Crystal record: AuCu2InSn4 (P-3m1)

The starting structure is that of AuSn (P6_3/mmc), with 1/2 of the Au replaced by Cu and 1/4 of the Au replaced by In in one ordered arrangement.

Method
We optimised the atoms and lattice with plane-wave r2SCAN in our DFT code, keeping the symmetry. For comparison we relaxed it with PBEsol (our DFT code) and the machine-learned potential PET-OMAD-S.

Computing times, on virtual CPUs of a shared AMD EPYC server
Method | k-points | One run
r2SCAN (our DFT code) | 10×10×4 | 61 s on 1 CPU
r2SCAN (VASP) | 10×10×4 | not given
PBEsol (our DFT code) | 10×10×4 | 45 s on 1 CPU
r2SCAN+SOC (our DFT code) | 10×10×4 | 60 s on 2 CPUs
HSE06 (our DFT code) | 10×10×4 | 41 s on 12 CPUs
HSE03 (our DFT code) | 10×10×4 | 40 s on 12 CPUs
PET-OMAD-S | n/a | under 1 s on 1 CPU
One run is the wall time to compute the 8-atom cell from scratch, at fixed geometry with those k-points, plus any analysis of its bands, orbitals and charges, which differs between methods.

The density of states is a broadened average over interpolated bands, and can be 20% or more from the value at the Fermi level itself.

Structure
The crystal is trigonal, P-3m1 (No. 164), with a = 4.348 Å, c = 10.772 Å. Its sites are Cu 2c (0, 0, 0.2466); In 1b (0, 0, 1/2); Sn 2d (2/3, 1/3, 0.1340), 2d (1/3, 2/3, 0.3372); Au 1a (0, 0, 0).

Properties
Property | r2SCAN | PBEsol | PET-OMAD-S
Formation energy (eV/atom) | 0.000 | −0.063 | −0.060
Volume per atom (Å³) | 22.04 | 21.62 | 21.54
Bulk modulus (GPa) | n/a | 75 | 68
Density of states at E_F (states/eV per atom) | 0.41 | 0.44 | n/a
Shear modulus (GPa) | n/a | 22 | 22
Debye temperature from elasticity (K) | n/a | 191 | 188
Highest phonon at Γ (cm⁻¹) | n/a | 187 | 184

It has no band gap in r2SCAN. It has none in HSE06 or HSE03 either.

Stability
At 0 K, PBEsol finds no imaginary vibration at the zone centre.